Trigonal InAlB2N4 from first principles

The starting structure is that of AlN (F-43m), with 1/2 of the Al replaced by B and 1/4 of the Al replaced by In in one ordered arrangement.

PBE: plane-wave DFT (VASP), gave the structure
PET-MAD-S 1.6: machine-learned potential, relaxed for itself
LAK: meta-GGA DFT (VASP), at the PBE geometry

Computing times, on virtual CPUs of a shared server
Method | k-points | One run
PBE (VASP) | 9×9×9 | 74 s on 1 CPU
LAK (VASP) | 9×9×9 | 3.4 min on 1 CPU
PET-MAD-S 1.6 | n/a | under 1 s on 1 CPU
One run is the wall time to compute the 8-atom cell from scratch, at fixed geometry with those k-points, plus any analysis of its bands, orbitals and charges, which differs between methods.

A machine-learned potential finds that this structure, once disturbed, distorts and gains at least 209 meV per atom.

The crystal is trigonal (R3m). Its primitive cell in extended XYZ format, in Å:
8
Lattice="2.9734 0 0 -1.4867 -2.575 0 0 1.7167 -9.8873" pbc="T T T"
B 0 0 -0.201
B 1.487 -0.858 -2.257
N 1.487 -0.858 -0.746
N 0 -1.717 -2.788
N 0 0 -5.366
N 1.487 -0.858 -8.613
Al 0 -1.717 -4.666
In 0 0 -7.498

Al has 4 N at 1.85 to 1.88 Å; In has 4 N at 2.05 to 2.13 Å; B has 4 N at 1.47 to 1.80 Å.

At 0 K, PET-MAD-S 1.6 finds it unstable against strain.

Property | Method and value
Band gap (eV) | PBE gives 0.78, LAK gives 1.21
Formation energy (eV/atom) | PBE gives −0.331, PET-MAD-S 1.6 gives −0.512
Volume per atom (Å³) | PBE gives 9.46, PET-MAD-S 1.6 gives 9.26
Harmonic-mean electron mass (m_e) | PBE gives 0.374, LAK gives 0.448
Harmonic-mean hole mass (m_e) | PBE gives 0.76, LAK gives 0.85

In PBE the gap is direct; the valence edge is mainly N p.